Trigonal TiSiO4 from first principles

This crystal was derived from GeSiO4 (P321; itself made from SiO2 by substitution) by replacing Ge by Ti.

Method
GPAW relaxed the cell in PBEsol, with GPAW's PBE PAW data sets, plane waves to 800 eV, Gaussian smearing of 0.02 eV. That geometry also served for r2SCAN (VASP). A copy was also relaxed with the machine-learned potential MACE-MPA-0 and LDA (VASP).

Computing times, on virtual CPUs of a shared server
Method | k-points | One run
PBEsol (GPAW) | 6×6×3 | 4.5 min on 2 CPUs
LDA (VASP) | 6×6×3 | not given
r2SCAN (VASP) | 6×6×3 | not given
MACE-MPA-0 | n/a | under 1 s on 1 CPU
One run is the wall time to compute the 12-atom cell from scratch, at fixed geometry with those k-points, plus any analysis of its bands, orbitals and charges, which differs between methods.

In PBEsol, the conduction edge lies off the points of symmetry and was only roughly located, which at times puts the electron mass 10% or more off. In PBEsol, the valence edge lies off the points of symmetry and was only roughly located, which at times puts the hole mass 10% or more off.

Properties
Property | Method and value
Band gap (eV) | PBEsol gives 3.61, r2SCAN gives 4.09, LDA gives 3.62
Formation energy (eV/atom) | PBEsol gives −2.857, MACE-MPA-0 gives −3.048
Volume per atom (Å³) | PBEsol gives 18.98, MACE-MPA-0 gives 19.11, LDA gives 18.42
Harmonic-mean electron mass (m_e) | PBEsol gives 2.113
Harmonic-mean hole mass (m_e) | PBEsol gives 1.54

In PBEsol the gap is direct; the valence edge is mainly O p; the conduction edge is mainly Ti d.

Stability
At 0 K, MACE-MPA-0 finds it unstable, with imaginary vibration at the zone centre (down to 48i cm⁻¹).

Structure
Trigonal, P321 (No. 150), with a = 5.323 Å, c = 9.283 Å
O 3e (0, 0.4983, 0), 3f (0, 0.6249, 1/2), 2d (1/3, 2/3, 0.233)
Si 2d (1/3, 2/3, 0.057)
Ti 2d (1/3, 2/3, 0.427)

Ti has 4 O at 1.81 Å; Si has 4 O at 1.63 Å.